Relaxed structures: FeB4

The amount of C in FeB4 was varied, by putting it in place of one B atom (7-fold site) in cells of 40, 20 and 10 atoms. In each cell the atoms and the lattice relaxed.

C substituting for B (7-fold site) in FeB4 (Pnnm), 3.12% C, relaxed in r2SCAN (VASP):
40
Lattice="-4.5617 5.2516 0 -4.5387 -5.2322 0 4.5502 -0.0097 5.9598" pbc="T T T"
B -5.683 -3.604 0.02
B -3.006 -3.285 0.046
B -5.71 1.677 0.013
B -3.006 1.962 0.003
B -3.379 3.609 0.009
B -6.101 3.356 0.089
B -3.466 -4.289 1.49
Fe -4.573 -2.583 1.49
B -5.684 -0.954 1.49
C -1.143 -1.018 1.49
B -3.845 -0.657 1.49
B -0.681 0.543 1.49
B -5.289 0.693 1.49
B -3.415 0.977 1.49
Fe -4.478 2.61 1.49
B -3.847 4.574 1.49
B -3.006 -3.285 2.934
B -1.539 -1.895 2.891
B -1.148 -3.574 2.967
B -3.424 -1.638 2.981
Fe -6.794 0.02 3.009
Fe -2.325 0.011 3.003
B -1.144 1.628 2.96
B -3.006 1.962 2.977
B -1.539 3.283 2.988
B -3.379 3.609 2.971
B -1.12 -0.977 4.446
B -0.734 -4.552 4.473
Fe 0.016 -2.615 4.461
B -3.806 -0.665 4.483
B 0.745 -0.674 4.457
B -0.745 0.69 4.466
B -3.425 0.993 4.475
B 1.125 0.983 4.465
Fe 0.004 2.627 4.479
B -1.131 4.264 4.494
Fe -2.244 0.01 5.931
Fe 2.225 0.001 5.936
B -1.528 -1.959 5.952
B 1.126 -1.648 5.959

C substituting for B (7-fold site) in FeB4 (Pnnm), 3.12% C, relaxed in PBEsol (VASP):
40
Lattice="-4.5192 5.2685 0 -4.4955 -5.2483 0 4.5074 -0.0101 5.9283" pbc="T T T"
B -5.615 -3.617 0.023
B -2.973 -3.286 0.046
B -5.647 1.68 0.012
B -2.97 1.975 0.004
B -3.357 3.623 0.009
B -6.048 3.359 0.087
B -3.428 -4.299 1.482
Fe -4.525 -2.583 1.482
B -5.648 -0.959 1.482
C -1.132 -1.032 1.482
B -3.815 -0.651 1.482
B -0.69 0.543 1.482
B -5.235 0.688 1.482
B -3.37 0.982 1.482
Fe -4.437 2.615 1.482
B -3.828 4.593 1.482
B -2.973 -3.286 2.918
B -1.529 -1.909 2.877
B -1.119 1.631 2.941
Fe -2.214 -5.246 3
B -1.128 -3.589 2.953
B -3.401 -1.637 2.966
Fe -2.293 0.01 2.99
B -2.97 1.975 2.96
B -1.532 3.287 2.971
B -3.357 3.623 2.955
B -0.719 -4.574 4.45
Fe 0.015 -2.624 4.437
B -1.118 -0.985 4.424
B 0.731 -0.67 4.433
B -0.73 0.685 4.443
B 1.124 0.99 4.442
B -3.776 -0.66 4.459
B -3.383 1 4.45
Fe 0.003 2.635 4.455
B -1.13 4.273 4.469
B -1.521 -1.971 5.922
B 1.106 -1.647 5.927
Fe -2.226 0.012 5.893
Fe 2.214 0 5.903

C substituting for B (7-fold site) in FeB4 (Pnnm), 6.25% C, relaxed in r2SCAN (VASP):
20
Lattice="-4.5801 0.0158 -2.9512 4.5801 -0.0158 -2.9512 0.0187 -5.2388 -2.9512" pbc="T T T"
B -0.681 -4.662 -7.378
B 1.091 -4.293 -7.378
Fe -2.276 -5.219 -5.915
Fe 2.304 -5.234 -5.89
B -1.139 -3.589 -5.906
B 1.573 -3.294 -5.946
B 1.17 -1.645 -5.905
B -1.551 -1.907 -5.831
B -0.714 -4.551 -4.427
B 1.178 -4.262 -4.427
Fe 0.097 -2.643 -4.427
C -1.133 -1.016 -4.427
B 0.689 -0.675 -4.427
B -1.551 -1.907 -3.022
B -1.139 -3.589 -2.947
B 1.573 -3.294 -2.907
B 1.17 -1.645 -2.949
Fe -0.024 -2.574 -1.476
B -1.147 -0.965 -1.476
B 0.715 -0.663 -1.476

C substituting for B (7-fold site) in FeB4 (Pnnm), 6.25% C, relaxed in PBEsol (VASP):
20
Lattice="-4.5363 0.017 -2.9343 4.5363 -0.017 -2.9343 0.0199 -5.2556 -2.9343" pbc="T T T"
B -0.68 -4.68 -7.336
B 1.09 -4.305 -7.336
Fe 2.289 -5.253 -5.853
Fe -2.248 -5.236 -5.884
B -1.116 -3.602 -5.873
B 1.568 -3.296 -5.914
B 1.15 -1.647 -5.871
B -1.542 -1.92 -5.797
B -0.701 -4.573 -4.401
B 1.177 -4.271 -4.401
Fe 0.096 -2.652 -4.401
C -1.126 -1.026 -4.401
B 0.672 -0.674 -4.401
B -1.542 -1.92 -3.006
B -1.116 -3.602 -2.93
B 1.568 -3.296 -2.889
B 1.15 -1.647 -2.931
Fe -0.023 -2.581 -1.467
B -1.149 -0.973 -1.467
B 0.702 -0.657 -1.467

C substituting for B (7-fold site) in FeB4 (Pnnm), 12.5% C, relaxed in r2SCAN (VASP):
10
Lattice="0 0 2.8943 4.6393 -0.048 0 -0.0574 5.2366 0" pbc="T T T"
Fe 2.264 -0.001 0
B 3.452 1.605 0
B 1.582 1.955 0
B 3.028 3.327 0
B 1.143 3.588 0
B 3.912 0.56 1.447
B 1.112 0.948 1.447
Fe 0.056 2.616 1.447
C 3.442 4.178 1.447
B 0.627 4.573 1.447

C substituting for B (7-fold site) in FeB4 (Pnnm), 12.5% C, relaxed in PBEsol (VASP):
10
Lattice="0 0 2.8651 4.606 -0.0528 0 -0.0621 5.2605 0" pbc="T T T"
Fe 2.257 -0.002 0
B 3.43 1.61 0
B 1.583 1.974 0
B 2.994 3.337 0
B 1.127 3.609 0
B 3.881 0.552 1.433
B 1.107 0.952 1.433
Fe 0.057 2.625 1.433
C 3.413 4.18 1.433
B 0.597 4.598 1.433
